Relaxed structures: YAlO3

In YAlO3, one Y atom in 8 was replaced by Ca, Sr or Zr. All runs used one cell of 40 atoms, in which the atoms and the lattice relaxed.

YAlO3 (Imma), relaxed in PBEsol (Quantum ESPRESSO):
{"group": "Imma", "cell": {"a": 5.197, "b": 7.416, "c": 5.241}, "sites": [["Al", "4b", 0, 0, 0.5], ["O", "4e", 0, 0.25, 0.4088], ["O", "8g", 0.25, 0.0505, 0.75], ["Y", "4e", 0, 0.25, 0.9856]]}

Ca substituting for Y in YAlO3 (Imma), 1 in 8, spin-polarized, relaxed in PBEsol (Quantum ESPRESSO):
{"group": "Fmm2", "cell": {"a": 10.36, "b": 14.852, "c": 10.506}, "sites": [["Al", "8c", 0, 0.124, 0.126], ["Al", "8c", 0, 0.1251, 0.6247], ["Al", "16e", 0.2498, 0.1246, 0.3745], ["Ca", "4a", 0, 0, 0.3808], ["O", "4a", 0, 0, 0.1647], ["O", "4a", 0, 0, 0.6696], ["O", "8b", 0.25, 0.25, 0.4188], ["O", "8c", 0, 0.2493, 0.0803], ["O", "8d", 0.2434, 0, 0.8298], ["O", "16e", 0.124, 0.1508, 0.751], ["O", "16e", 0.1244, 0.1009, 0.9995], ["O", "16e", 0.126, 0.1497, 0.2492], ["O", "16e", 0.1286, 0.103, 0.5035], ["Y", "4a", 0, 0, 0.8815], ["Y", "8b", 0.25, 0.25, 0.1302], ["Y", "8c", 0, 0.249, 0.3685], ["Y", "8d", 0.2498, 0, 0.618]]}

Sr substituting for Y in YAlO3 (Imma), 1 in 8, spin-polarized, relaxed in PBEsol (Quantum ESPRESSO):
{"group": "Fmm2", "cell": {"a": 10.4, "b": 14.865, "c": 10.535}, "sites": [["Al", "8c", 0, 0.1254, 0.1241], ["Al", "8c", 0, 0.1257, 0.6264], ["Al", "16e", 0.2493, 0.1253, 0.8746], ["O", "4a", 0, 0, 0.1539], ["O", "4a", 0, 0, 0.6689], ["O", "8b", 0.25, 0.25, 0.4184], ["O", "8c", 0, 0.249, 0.0805], ["O", "8d", 0.2428, 0, 0.8302], ["O", "16e", 0.1236, 0.1517, 0.7521], ["O", "16e", 0.124, 0.1016, 0.9985], ["O", "16e", 0.1258, 0.1484, 0.2492], ["O", "16e", 0.1317, 0.1056, 0.5074], ["Sr", "4a", 0, 0, 0.3772], ["Y", "4a", 0, 0, 0.8821], ["Y", "8b", 0.25, 0.25, 0.1296], ["Y", "8c", 0, 0.2489, 0.3685], ["Y", "8d", 0.249, 0, 0.1178]]}

Zr substituting for Y in YAlO3 (Imma), 1 in 8, spin-polarized, relaxed in PBEsol (Quantum ESPRESSO):
{"group": "Fmm2", "cell": {"a": 10.434, "b": 14.75, "c": 10.471}, "sites": [["Al", "8c", 0, 0.1251, 0.6248], ["Al", "8c", 0, 0.1253, 0.1262], ["Al", "16e", 0.2486, 0.1244, 0.8745], ["O", "4a", 0, 0, 0.1838], ["O", "4a", 0, 0, 0.6688], ["O", "8b", 0.25, 0.25, 0.4212], ["O", "8c", 0, 0.2493, 0.5788], ["O", "8d", 0.2434, 0, 0.8287], ["O", "16e", 0.1234, 0.0971, 0.497], ["O", "16e", 0.1244, 0.1504, 0.7495], ["O", "16e", 0.1246, 0.0989, 0.0019], ["O", "16e", 0.127, 0.1504, 0.2487], ["Y", "4a", 0, 0, 0.8805], ["Y", "8b", 0.25, 0.25, 0.1328], ["Y", "8c", 0, 0.2469, 0.3674], ["Y", "8d", 0.2483, 0, 0.618], ["Zr", "4a", 0, 0, 0.385]]}
